Computed properties of Ba4AsSe2 (Cmcm)

The starting structure is a calculated one from the Alexandria database (agm005884229).

r2SCAN: meta-GGA DFT (our DFT code), gave the structure
HSE06: hybrid DFT (our DFT code), at the r2SCAN geometry
PBEsol: plane-wave DFT (our DFT code), relaxed for itself
MACE-MPA-0: machine-learned potential, relaxed for itself

Computing times, on virtual CPUs of a shared AMD EPYC server
Method | k-points | One run
r2SCAN (our DFT code) | 7×7×2 | 1.9 min on 2 CPUs
r2SCAN (GPAW) | 7×7×2 | not given
PBEsol (our DFT code) | 7×7×2 | 54 s on 2 CPUs
r2SCAN+SOC (our DFT code) | 7×7×2 | 68 s on 6 CPUs
HSE12s (our DFT code) | 7×7×2 | 64 s on 12 CPUs
HSE06 (our DFT code) | 7×7×2 | 62 s on 12 CPUs
MACE-MPA-0 | n/a | under 1 s on 1 CPU
One run is the wall time to compute the 14-atom cell from scratch, at fixed geometry with those k-points, plus any analysis of its bands, orbitals and charges, which differs between methods.

HSE06 tends to make a metal's bands too wide and its moments too large, so a GGA is often nearer to measurement. The density of states is a broadened average over interpolated bands, and can be 20% or more from the value at the Fermi level itself.

The crystal is orthorhombic (Cmcm). Its primitive cell in POSCAR format:
Ba4AsSe2
1.0
2.3223 -7.6614 0
2.3223 7.6614 0
0 0 15.448
As Se Ba
2 4 8
Direct
0.8871 0.1129 0.25
0.1129 0.8871 0.75
0.6358 0.3642 0.0624
0.3642 0.6358 0.9376
0.3642 0.6358 0.5624
0.6358 0.3642 0.4376
0 0 0
0 0 0.5
0.5369 0.4631 0.25
0.4631 0.5369 0.75
0.7218 0.2782 0.6268
0.2782 0.7218 0.3732
0.2782 0.7218 0.1268
0.7218 0.2782 0.8732

Property | r2SCAN | HSE06 | PBEsol | MACE-MPA-0
Formation energy (eV/atom) | −1.763 | n/a | −1.519 | −1.510
Volume per atom (Å³) | 39.26 | n/a | 37.33 | 39.69
Bulk modulus (GPa) | n/a | n/a | 32 | 32
Density of states within 0.4 eV of E_F (states/eV per atom) | 0.56 | 0.51 | 0.57 | n/a
Shear modulus (GPa) | n/a | n/a | 14 | 10
Debye temperature from elasticity (K) | n/a | n/a | 169 | 144

It has no band gap in r2SCAN, and the states at the Fermi level are mainly Ba d. It has none in HSE12s or HSE06 either.

At 0 K, MACE-MPA-0 finds it unstable, with imaginary vibration at the zone centre (down to 31i cm⁻¹).